Relaxed structures: MgHg2S3

The Mg and Hg atoms of MgHg2S3 were arranged in different patterns on the sites that they share. All patterns used one cell of 12 atoms with 6 of these sites, and the atoms and the lattice relaxed.

MgHg2S3 (Imm2), relaxed in HSE06:
{"group": "Imm2", "cell": {"a": 4.142, "b": 12.363, "c": 5.808}, "sites": [["Hg", "4d", 0, 0.3351, 0.0047], ["Mg", "2a", 0, 0, 0.0009], ["S", "2b", 0, 0.5, 0.2724], ["S", "4d", 0, 0.1617, 0.2458]]}

MgHg2S3 (Cc), relaxed in HSE06:
{"group": "Cc", "cell": {"a": 7.137, "b": 12.357, "c": 7.159, "beta": 109.62}, "sites": [["Hg", "4a", 0.4159, 0.0827, 0.4996], ["Hg", "4a", 0.4175, 0.2538, 0.9991], ["Mg", "4a", 0.4179, 0.4175, 0.5016], ["S", "4a", 0.0348, 0.0763, 0.3658], ["S", "4a", 0.0372, 0.2445, 0.8787], ["S", "4a", 0.0526, 0.4149, 0.3795]]}
